Relaxed structures: IrCo

In IrCo, every Co atom was replaced by Fe, Ni or Ru. Each began in the structure of IrCo, and the atoms and the lattice relaxed within its symmetry.

IrNi (R-3m), relaxed in PBEsol (VASP):
{"group": "R-3m", "cell": {"a": 2.644, "c": 12.337}, "sites": [["Ir", "3a", 0, 0, 0], ["Ni", "3b", 0, 0, 0.5]]}

IrRu (R-3m), held on the lattice of IrCo, relaxed in PBEsol (VASP):
{"group": "R-3m", "cell": {"a": 2.635, "c": 12.417}, "sites": [["Ir", "3a", 0, 0, 0], ["Ru", "3b", 0, 0, 0.5]]}
